Crystal record: IrCuZnGa (I-4m2)

The starting structure is a calculated one from the Alexandria database (agm005184323).

Our DFT code relaxed the cell in r2SCAN, with our DFT code's soft PAW datasets, plane waves to 500 eV, Gaussian smearing of 0.1 eV. That geometry also served for the hybrid HSE06 (our DFT code) and LDA+SOC (GPAW). A copy was also relaxed with PBEsol (our DFT code).

Computing times, on virtual CPUs of a shared AMD EPYC server
Method | k-points | One run
r2SCAN (our DFT code) | 12×12×12 | 66 s on 1 CPU
r2SCAN (VASP) | 12×12×12 | not given
PBEsol (our DFT code) | 12×12×12 | 38 s on 1 CPU
LDA+SOC (GPAW) | 12×12×12 | not given
TM (VASP) | 12×12×12 | not given
r2SCAN+SOC (our DFT code) | 12×12×12 | 2.2 min on 1 CPU
HSE06 (our DFT code) | 11×11×11 | 64 s on 8 CPUs
HSE12 (our DFT code) | 11×11×11 | 72 s on 8 CPUs
One run is the wall time to compute the 4-atom cell from scratch, at fixed geometry with those k-points, plus any analysis of its bands, orbitals and charges, which differs between methods.

The Fermi velocity is from interpolated bands, which at times puts it 10 to 20% too low. HSE06 tends to make a metal's bands too wide and its moments too large, so a GGA is often nearer to measurement. The density of states is a broadened average over interpolated bands, and can be 20% or more from the value at the Fermi level itself.

The crystal is tetragonal, I-4m2 (No. 119), with a = 3.821 Å, c = 7.278 Å. Its sites are Cu 2b (0, 0, 1/2); Zn 2d (1/2, 0, 1/4); Ga 2c (0, 1/2, 1/4); Ir 2a (0, 0, 0).

At 0 K, PBEsol finds no imaginary vibration at the zone centre.

Property | Method and value
Formation energy (eV/atom) | r2SCAN gives −0.264, PBEsol gives −0.239
Volume per atom (Å³) | r2SCAN gives 13.29, PBEsol gives 13.14
Bulk modulus (GPa) | PBEsol gives 188
Density of states at E_F (states/eV per atom) | r2SCAN gives 0.29, HSE06 gives 0.23, PBEsol gives 0.31, LDA+SOC gives 0.33
Shear modulus (GPa) | PBEsol gives 59
Debye temperature from elasticity (K) | PBEsol gives 311
Highest phonon at Γ (cm⁻¹) | PBEsol gives 214
Mean Fermi velocity (10⁵ m/s) | r2SCAN gives 7.7, HSE06 gives 9.2, PBEsol gives 7.2, LDA+SOC gives 6.7

It has no band gap in r2SCAN. It has none in HSE06 or HSE12 either.